Cr8Al (C2/m)

Cr8Al was modelled from V8Al (I4/mmm) by replacing V by Cr.

How was it computed?
VASP relaxed the cell in r2SCAN, with PBE PAW potentials (Al, Cr), a 500 eV cutoff, Gaussian smearing of 0.1 eV. A copy was also relaxed with the machine-learned potential SevenNet-0 and TM (VASP).

Computing times, on virtual CPUs of a shared Intel Xeon server
Method | k-points | One run
r2SCAN (VASP) | 12×5×5 | 7.6 min on 1 CPU
TM (VASP) | 12×5×5 | 2.2 min on 4 CPUs
SevenNet-0 | n/a | under 1 s on 1 CPU
One run is the wall time to compute the 9-atom cell from scratch, at fixed geometry with those k-points, plus any analysis of its bands, orbitals and charges, which differs between methods.

To within 0.02 Å, the relaxed crystal has the higher symmetry I4/mmm. In a test of crystals so near a higher symmetry, about one in twenty had stopped over 1 meV per atom short of its minimum. The properties listed below are for a state with no moment on Cr. TM is Tao and Mo's meta-GGA, which comes from an expansion of the density matrix. The density of states is a broadened average over interpolated bands, and can be 20% or more from the value at the Fermi level itself. A review of the runs doubts the formation energy from r2SCAN (VASP), as the reference from which the result counts may be unsound.

What does the calculation predict?
Formation energy (eV/atom): r2SCAN gives 0.224, SevenNet-0 gives −0.063, TM gives 0.023
Volume per atom (Å³): r2SCAN gives 11.53, SevenNet-0 gives 12.03, TM gives 11.47
Bulk modulus (GPa): SevenNet-0 gives 195
Density of states at E_F (states/eV per atom): r2SCAN gives 0.68, TM gives 0.72

It has no band gap in r2SCAN, and the states at the Fermi level are mainly Cr d.

What is known of its stability?
At 0 K, SevenNet-0 finds no imaginary vibration in a supercell of 18 atoms. In r2SCAN it is unstable against its elements.

Where are the atoms?
Monoclinic, C2/m (No. 12), with a = 9.019 Å, b = 8.566 Å, c = 2.828 Å, β = 108.3°
Al 2a (0, 0, 0)
Cr 8j (0.326, 0.326, 0.326), 4g (0, 0.332, 0), 4i (0.332, 0, 0.332)